VMn6Sn6 (P6/mmm)

The starting structure is that of HfMn6Sn6 (P6/mmm), with Hf replaced by V.

VASP relaxed the atoms and the lattice in PBE, with PBE PAW potentials (V_pv, Mn_pv, Sn_d), a 520 eV cutoff, Gaussian smearing of 0.1 eV and 6×6×3 k-points along the computed cell's own vectors. The spins are collinear and spin–orbit coupling is left out, so no moment has an orbital part. An atom's moment is the part within a sphere round it, so the atoms' moments needn't add up to the cell's. In a test, such moments on V to Ni lay typically 0.2 to 0.4 μB from measured ordered moments. In a test, a search of spin orders like the one below ended with antiparallel spins for three in four known antiferromagnets, and with parallel ones for seven in eight ferromagnets.

Computing times, on virtual CPUs of a shared Intel Xeon server
Method | k-points | Work | Runs | Total CPU time
PBE (VASP) | 6×6×3 | 1 cell of 13 atoms, relaxed | 6 | 8.1 h
A total includes any relaxation, mostly from another method's geometry, and further runs for band edges, spin states, other properties or references, whose cells and meshes can differ.

The PBE formation energy is against the pure elements, each relaxed by the same method, and has no fitted corrections. In a test on known compounds, such values lay typically 0.05 eV per atom from measured enthalpies, and over 0.18 in one case of ten.

The crystal is hexagonal (P6/mmm). Its 13-atom cell in fractional coordinates:
a, b, c = 5.373, 5.373, 8.98 Å; α, β, γ = 90°, 90°, 120°
V 0 0 0
Mn 0 0.5 0.2483
Mn 0 0.5 0.7517
Mn 0.5 0.5 0.2483
Mn 0.5 0.5 0.7517
Mn 0.5 0 0.2483
Mn 0.5 0 0.7517
Sn 0.3333 0.6667 0
Sn 0.3333 0.6667 0.5
Sn 0 0 0.3173
Sn 0 0 0.6827
Sn 0.6667 0.3333 0
Sn 0.6667 0.3333 0.5

Spin moments in μB, in the same order of atoms:
PBE: −2.32 2.37 2.37 2.37 2.37 2.37 2.37 −0.07 −0.12 −0.10 −0.10 −0.07 −0.12

Net spin moment of the 13-atom cell: PBE gives 11.24 μB
Formation energy: PBE gives 0.059 eV/atom
Volume: PBE gives 17.27 Å³ per atom

In PBE the state given has antiparallel spins that don't cancel, and no gap or one of under 0.1 eV. Its spins started with sizes of 2.5 μB on V and 4 μB on Mn. The crystal was first relaxed from a start with parallel spins, and two other patterns of signs were then tried at that geometry. The first state is the one given. The nearest other had antiparallel spins that cancel, and lay 33 meV per atom of Mn or V above it. An order that wasn't tried may lie lower. The relaxation kept the symmetry of the atoms and their starting spins. Any distortions of under 0.02 Å were then averaged out.

As the formation energy is positive, the crystal is unstable against its elements in this method.